Cubic FePd from first principles

This crystal was derived from FePd (R-3m; itself made from Ir by substitution) by relaxing it anew from the CsCl type structure.

Method
PBEsol: plane-wave DFT (VASP), gave the structure
MACE-MPA-0: machine-learned potential, relaxed for itself
r2SCAN: meta-GGA DFT (our DFT code), relaxed for itself

Computing times, on virtual CPUs of a shared Intel Xeon (Granite Rapids) server
Method | k-points | One run
PBEsol (VASP) | 12×12×12 | not given
r2SCAN (our DFT code) | 12×12×12 | 47 s on 1 CPU
MACE-MPA-0 | n/a | under 1 s on 1 CPU
One run is the wall time to compute the 2-atom cell from scratch, at fixed geometry with those k-points, plus any analysis of its bands, orbitals and charges, which differs between methods.

A machine-learned potential finds that this structure, once disturbed, distorts and gains at least 110 meV per atom. The density of states is a broadened average over interpolated bands, and can be 20% or more from the value at the Fermi level itself. Bulk FePd (CsCl type) was computed with parallel spins. At its relaxed geometry under PBEsol, the lower of two antiparallel starts ends about 30 meV per magnetic atom lower, so the moment, gap and stability given are not the ground state's.

Structure
The crystal is cubic (Pm-3m). Its primitive cell in extended XYZ format, in Å:
2
Lattice="2.9987 0 0 0 2.9987 0 0 0 2.9987" pbc="T T T"
Fe 0 0 0
Pd 1.499 1.499 1.499

Properties
Formation energy (eV/atom): PBEsol gives 0.110, MACE-MPA-0 gives 0.058, r2SCAN gives −0.015
Spin moment per atom (μB): PBEsol gives 1.69, r2SCAN gives 1.81
Volume per atom (Å³): PBEsol gives 13.48, MACE-MPA-0 gives 14.35, r2SCAN gives 14.06
Density of states at E_F (states/eV per atom): PBEsol gives 1.46, r2SCAN gives 1.09

It has no band gap in PBEsol, and the states at the Fermi level are mainly Fe d and Pd d.

Experiment
A sample of this composition has been made, with a cell that fits Fm-3m (Tamura et al., 2018).

Stability
At 0 K, PBEsol finds it unstable against strain. In PBEsol another structure, of space group P4/mmm, lies 144 meV/atom lower.